Relaxed structures: GaB5P3As3

In GaB5P3As3, one B atom in 15 (site 3 of 5) was replaced by Zn, Ge or Pb. All runs used one cell of 36 atoms, in which the atoms and the lattice relaxed.

Zn substituting for B (site 3 of 5) in GaB5P3As3 (P3m1), 1 in 15, relaxed in r2SCAN (VASP):
{"group": "P31m", "cell": {"a": 5.866, "c": 17.244}, "sites": [["As", "1a", 0, 0, 0.9355], ["As", "2b", "1/3", "2/3", 0.9384], ["As", "3c", 0, 0.6626, 0.7768], ["As", "3c", 0, 0.6684, 0.1491], ["B", "1a", 0, 0, 0.1919], ["B", "1a", 0, 0, 0.8153], ["B", "2b", "1/3", "2/3", 0.1888], ["B", "2b", "1/3", "2/3", 0.4961], ["B", "2b", "1/3", "2/3", 0.8185], ["B", "3c", 0, 0.6563, 0.3423], ["B", "3c", 0, 0.6655, 0.654], ["Ga", "3c", 0, 0.6699, 0.0094], ["P", "1a", 0, 0, 0.3076], ["P", "1a", 0, 0, 0.6254], ["P", "2b", "1/3", "2/3", 0.3034], ["P", "2b", "1/3", "2/3", 0.6145], ["P", "3c", 0, 0.63, 0.4569], ["Zn", "1a", 0, 0, 0.4953]]}

Zn substituting for B (site 3 of 5) in GaB5P3As3 (P3m1), 1 in 15, relaxed in PBEsol (VASP):
{"group": "P31m", "cell": {"a": 5.842, "c": 17.21}, "sites": [["As", "1a", 0, 0, 0.9342], ["As", "2b", "1/3", "2/3", 0.9377], ["As", "3c", 0, 0.6623, 0.7758], ["As", "3c", 0, 0.6686, 0.1501], ["B", "1a", 0, 0, 0.1929], ["B", "1a", 0, 0, 0.814], ["B", "2b", "1/3", "2/3", 0.1895], ["B", "2b", "1/3", "2/3", 0.4961], ["B", "2b", "1/3", "2/3", 0.8179], ["B", "3c", 0, 0.6572, 0.3425], ["B", "3c", 0, 0.665, 0.6532], ["Ga", "3c", 0, 0.6705, 0.0101], ["P", "1a", 0, 0, 0.3086], ["P", "1a", 0, 0, 0.6254], ["P", "2b", "1/3", "2/3", 0.3042], ["P", "2b", "1/3", "2/3", 0.614], ["P", "3c", 0, 0.6293, 0.4572], ["Zn", "1a", 0, 0, 0.4951]]}

Ge substituting for B (site 3 of 5) in GaB5P3As3 (P3m1), 1 in 15, relaxed in r2SCAN (VASP):
{"group": "P31m", "cell": {"a": 5.913, "c": 17.071}, "sites": [["As", "1a", 0, 0, 0.0628], ["As", "2b", "1/3", "2/3", 0.0602], ["As", "3c", 0, 0.3311, 0.8514], ["As", "3c", 0, 0.3361, 0.2223], ["B", "1a", 0, 0, 0.1837], ["B", "1a", 0, 0, 0.8075], ["B", "2b", "1/3", "2/3", 0.1813], ["B", "2b", "1/3", "2/3", 0.5016], ["B", "2b", "1/3", "2/3", 0.8121], ["B", "3c", 0, 0.3368, 0.346], ["B", "3c", 0, 0.3497, 0.6587], ["Ga", "3c", 0, 0.3305, 0.9926], ["Ge", "1a", 0, 0, 0.5095], ["P", "1a", 0, 0, 0.3749], ["P", "1a", 0, 0, 0.6896], ["P", "2b", "1/3", "2/3", 0.3842], ["P", "2b", "1/3", "2/3", 0.6969], ["P", "3c", 0, 0.3837, 0.5435]]}

Ge substituting for B (site 3 of 5) in GaB5P3As3 (P3m1), 1 in 15, relaxed in PBEsol (VASP):
{"group": "P31m", "cell": {"a": 5.886, "c": 17.042}, "sites": [["As", "1a", 0, 0, 0.0644], ["As", "2b", "1/3", "2/3", 0.061], ["As", "3c", 0, 0.3308, 0.8502], ["As", "3c", 0, 0.3365, 0.2233], ["B", "1a", 0, 0, 0.1853], ["B", "1a", 0, 0, 0.8064], ["B", "2b", "1/3", "2/3", 0.1821], ["B", "2b", "1/3", "2/3", 0.5016], ["B", "2b", "1/3", "2/3", 0.8114], ["B", "3c", 0, 0.3374, 0.3469], ["B", "3c", 0, 0.3474, 0.6586], ["Ga", "3c", 0, 0.3295, 0.9916], ["Ge", "1a", 0, 0, 0.5091], ["P", "1a", 0, 0, 0.3744], ["P", "1a", 0, 0, 0.6888], ["P", "2b", "1/3", "2/3", 0.3845], ["P", "2b", "1/3", "2/3", 0.6961], ["P", "3c", 0, 0.3841, 0.5436]]}

Pb substituting for B (site 3 of 5) in GaB5P3As3 (P3m1), 1 in 15, relaxed in r2SCAN (VASP):
{"group": "P31m", "cell": {"a": 5.966, "c": 17.192}, "sites": [["As", "1a", 0, 0, 0.9376], ["As", "2b", "1/3", "2/3", 0.9415], ["As", "3c", 0, 0.6618, 0.7801], ["As", "3c", 0, 0.6699, 0.1476], ["B", "1a", 0, 0, 0.1922], ["B", "1a", 0, 0, 0.8173], ["B", "2b", "1/3", "2/3", 0.1858], ["B", "2b", "1/3", "2/3", 0.4984], ["B", "2b", "1/3", "2/3", 0.8212], ["B", "3c", 0, 0.6376, 0.3395], ["B", "3c", 0, 0.6634, 0.6569], ["Ga", "3c", 0, 0.6707, 0.0072], ["P", "1a", 0, 0, 0.3098], ["P", "1a", 0, 0, 0.6328], ["P", "2b", "1/3", "2/3", 0.3002], ["P", "2b", "1/3", "2/3", 0.6168], ["P", "3c", 0, 0.5801, 0.453], ["Pb", "1a", 0, 0, 0.4855]]}

Pb substituting for B (site 3 of 5) in GaB5P3As3 (P3m1), 1 in 15, relaxed in PBEsol (VASP):
{"group": "P31m", "cell": {"a": 5.936, "c": 17.15}, "sites": [["As", "1a", 0, 0, 0.0641], ["As", "2b", "1/3", "2/3", 0.0591], ["As", "3c", 0, 0.3297, 0.8513], ["As", "3c", 0, 0.3387, 0.2208], ["B", "1a", 0, 0, 0.1846], ["B", "1a", 0, 0, 0.8067], ["B", "2b", "1/3", "2/3", 0.1795], ["B", "2b", "1/3", "2/3", 0.5013], ["B", "2b", "1/3", "2/3", 0.8137], ["B", "3c", 0, 0.3376, 0.344], ["B", "3c", 0, 0.3584, 0.6604], ["Ga", "3c", 0, 0.3279, 0.9919], ["P", "1a", 0, 0, 0.3665], ["P", "1a", 0, 0, 0.6891], ["P", "2b", "1/3", "2/3", 0.3835], ["P", "2b", "1/3", "2/3", 0.6992], ["P", "3c", 0, 0.4215, 0.5471], ["Pb", "1a", 0, 0, 0.514]]}
